Relaxed structures: CaMg2S3

One point defect at a time was put into CaMg2S3: Ca vacancy; Mg interstitial; Cu interstitial. The perfect cell has 24 atoms. Its lattice was held, and the atoms relaxed.

CaMg2S3 (P-3m1), relaxed in r2SCAN:
{"group": "P-3m1", "cell": {"a": 3.796, "c": 9.309}, "sites": [["Ca", "1a", 0, 0, 0], ["Mg", "2d", "1/3", "2/3", 0.6592], ["S", "1b", 0, 0, 0.5], ["S", "2d", "1/3", "2/3", 0.185]]}

A neutral Ca vacancy in CaMg2S3 (P-3m1), 24-atom cell, spin-polarized, relaxed in r2SCAN:
{"group": "P-3m1", "cell": {"a": 7.591, "c": 9.309}, "sites": [["Ca", "3e", 0, 0.5, 0], ["Mg", "2d", "1/3", "2/3", 0.6563], ["Mg", "6i", 0.1643, 0.3286, 0.3355], ["S", "1b", 0, 0, 0.5], ["S", "2d", "1/3", "2/3", 0.1859], ["S", "3f", 0, 0.5, 0.5], ["S", "6i", 0.168, 0.336, 0.8111]]}

A neutral Ca vacancy in CaMg2S3 (P-3m1), 24-atom cell, spin-polarized, relaxed in PBEsol:
{"group": "P-3m1", "cell": {"a": 7.545, "c": 9.239}, "sites": [["Ca", "3e", 0, 0.5, 0], ["Mg", "2d", "1/3", "2/3", 0.6589], ["Mg", "6i", 0.1643, 0.3287, 0.3353], ["S", "1b", 0, 0, 0.5], ["S", "2d", "1/3", "2/3", 0.1852], ["S", "3f", 0, 0.5, 0.5], ["S", "6i", 0.1679, 0.3358, 0.8122]]}

A neutral Mg interstitial in CaMg2S3 (P-3m1), 24-atom cell, spin-polarized, relaxed in r2SCAN (doubtful: the result may have an error that comes from the set-up or the analysis):
{"group": "P3m1", "cell": {"a": 7.591, "c": 9.309}, "sites": [["Ca", "1b", "1/3", "2/3", 0.9924], ["Ca", "3d", 0.3284, 0.1642, 0.9925], ["Mg", "1a", 0, 0, 0.2352], ["Mg", "1a", 0, 0, 0.5112], ["Mg", "1c", "2/3", "1/3", 0.6675], ["Mg", "3d", 0.1836, 0.3673, 0.6677], ["Mg", "3d", 0.5034, 0.0068, 0.3333], ["S", "1a", 0, 0, 0.7877], ["S", "1b", "1/3", "2/3", 0.4961], ["S", "1c", "2/3", "1/3", 0.1769], ["S", "3d", 0.0003, 0.5002, 0.816], ["S", "3d", 0.1764, 0.3528, 0.1762], ["S", "3d", 0.36, 0.18, 0.5055]]}

A neutral Mg interstitial in CaMg2S3 (P-3m1), 24-atom cell, spin-polarized, relaxed in PBEsol (doubtful):
{"group": "P3m1", "cell": {"a": 7.545, "c": 9.239}, "sites": [["Ca", "1b", "1/3", "2/3", 0.9916], ["Ca", "3d", 0.334, 0.167, 0.9922], ["Mg", "1a", 0, 0, 0.2528], ["Mg", "1a", 0, 0, 0.5346], ["Mg", "1c", "2/3", "1/3", 0.6653], ["Mg", "3d", 0.1871, 0.3742, 0.6687], ["Mg", "3d", 0.5022, 0.0044, 0.3297], ["S", "1a", 0, 0, 0.7991], ["S", "1b", "1/3", "2/3", 0.4898], ["S", "1c", "2/3", "1/3", 0.177], ["S", "3d", 0.1729, 0.3459, 0.1726], ["S", "3d", 0.3549, 0.1775, 0.4987], ["S", "3d", 0.5011, 0.0022, 0.8148]]}

A neutral Cu interstitial in CaMg2S3 (P-3m1), 24-atom cell, spin-polarized, relaxed in r2SCAN:
{"group": "P3m1", "cell": {"a": 7.591, "c": 9.309}, "sites": [["Ca", "1b", "1/3", "2/3", 0.9923], ["Ca", "3d", 0.3346, 0.1673, 0.992], ["Cu", "1a", 0, 0, 0.5583], ["Mg", "1a", 0, 0, 0.2911], ["Mg", "1c", "2/3", "1/3", 0.6546], ["Mg", "3d", 0.1816, 0.3631, 0.6614], ["Mg", "3d", 0.5011, 0.0021, 0.3289], ["S", "1a", 0, 0, 0.8069], ["S", "1b", "1/3", "2/3", 0.4901], ["S", "1c", "2/3", "1/3", 0.1785], ["S", "3d", 0.1691, 0.3383, 0.1751], ["S", "3d", 0.3391, 0.1696, 0.4906], ["S", "3d", 0.5006, 0.0013, 0.8082]]}

A neutral Cu interstitial in CaMg2S3 (P-3m1), 24-atom cell, spin-polarized, relaxed in PBEsol:
{"group": "P3m1", "cell": {"a": 7.545, "c": 9.239}, "sites": [["Ca", "1b", "1/3", "2/3", 0.9913], ["Ca", "3d", 0.3346, 0.1673, 0.9924], ["Cu", "1a", 0, 0, 0.5598], ["Mg", "1a", 0, 0, 0.2912], ["Mg", "1c", "2/3", "1/3", 0.6546], ["Mg", "3d", 0.1817, 0.3633, 0.6619], ["Mg", "3d", 0.5009, 0.0017, 0.3283], ["S", "1a", 0, 0, 0.8085], ["S", "1b", "1/3", "2/3", 0.489], ["S", "1c", "2/3", "1/3", 0.1777], ["S", "3d", 0.1696, 0.3392, 0.1739], ["S", "3d", 0.3386, 0.1693, 0.4902], ["S", "3d", 0.5012, 0.0024, 0.8093]]}
